Relaxed structures: Hf3Zr2O10

In Hf3Zr2O10, every Zr atom was replaced by Ti or Nb. Each began in the structure of Hf3Zr2O10, and the atoms and the lattice relaxed within its symmetry.

Hf3Zr2O10 (I4/mmm), relaxed in rSCAN (VASP):
{"group": "I4/mmm", "cell": {"a": 3.571, "c": 25.258}, "sites": [["Hf", "2a", 0, 0, 0], ["Hf", "4e", 0, 0, 0.2003], ["O", "4d", 0, 0.5, 0.25], ["O", "8g", 0, 0.5, 0.0496], ["O", "8g", 0, 0.5, 0.1507], ["Zr", "4e", 0, 0, 0.3999]]}

Hf3Ti2O10 (I4/mmm), unstable to distortion according to a learned potential, relaxed in PBEsol (VASP):
{"group": "I4/mmm", "cell": {"a": 3.489, "c": 24.666}, "sites": [["Hf", "2a", 0, 0, 0], ["Hf", "4e", 0, 0, 0.1987], ["O", "4d", 0, 0.5, 0.25], ["O", "8g", 0, 0.5, 0.0511], ["O", "8g", 0, 0.5, 0.1477], ["Ti", "4e", 0, 0, 0.4006]]}

Hf3Ti2O10 (I4/mmm), unstable to distortion according to a learned potential, relaxed in rSCAN (VASP):
{"group": "I4/mmm", "cell": {"a": 3.495, "c": 24.711}, "sites": [["Hf", "2a", 0, 0, 0], ["Hf", "4e", 0, 0, 0.1988], ["O", "4d", 0, 0.5, 0.25], ["O", "8g", 0, 0.5, 0.0511], ["O", "8g", 0, 0.5, 0.1478], ["Ti", "4e", 0, 0, 0.4005]]}

Hf3Nb2O10 (I4/mmm), relaxed in PBEsol (VASP):
{"group": "I4/mmm", "cell": {"a": 3.539, "c": 24.819}, "sites": [["Hf", "2a", 0, 0, 0], ["Hf", "4e", 0, 0, 0.1994], ["Nb", "4e", 0, 0, 0.4004], ["O", "4d", 0, 0.5, 0.25], ["O", "8g", 0, 0.5, 0.0505], ["O", "8g", 0, 0.5, 0.1489]]}

Hf3Nb2O10 (I4/mmm), relaxed in rSCAN (VASP):
{"group": "I4/mmm", "cell": {"a": 3.56, "c": 24.996}, "sites": [["Hf", "2a", 0, 0, 0], ["Hf", "4e", 0, 0, 0.1998], ["Nb", "4e", 0, 0, 0.4003], ["O", "4d", 0, 0.5, 0.25], ["O", "8g", 0, 0.5, 0.05], ["O", "8g", 0, 0.5, 0.1497]]}

Hf3Ti2O10 (I4/mmm), held on the lattice of Hf3Zr2O10, relaxed in r2SCAN (VASP):
{"group": "I4/mmm", "cell": {"a": 3.575, "c": 25.287}, "sites": [["Hf", "2a", 0, 0, 0], ["Hf", "4e", 0, 0, 0.1989], ["O", "4d", 0, 0.5, 0.25], ["O", "8g", 0, 0.5, 0.0508], ["O", "8g", 0, 0.5, 0.1481], ["Ti", "4e", 0, 0, 0.4005]]}

Hf3Ti2O10 (I4/mmm), held on the lattice of Hf3Zr2O10, relaxed in PBEsol (VASP):
{"group": "I4/mmm", "cell": {"a": 3.563, "c": 25.197}, "sites": [["Hf", "2a", 0, 0, 0], ["Hf", "4e", 0, 0, 0.1988], ["O", "4d", 0, 0.5, 0.25], ["O", "8g", 0, 0.5, 0.0509], ["O", "8g", 0, 0.5, 0.148], ["Ti", "4e", 0, 0, 0.4006]]}

Hf3Ti2O10 (I4/mmm), held on the lattice of Hf3Zr2O10, relaxed in rSCAN (VASP):
{"group": "I4/mmm", "cell": {"a": 3.571, "c": 25.258}, "sites": [["Hf", "2a", 0, 0, 0], ["Hf", "4e", 0, 0, 0.1989], ["O", "4d", 0, 0.5, 0.25], ["O", "8g", 0, 0.5, 0.0509], ["O", "8g", 0, 0.5, 0.1481], ["Ti", "4e", 0, 0, 0.4005]]}
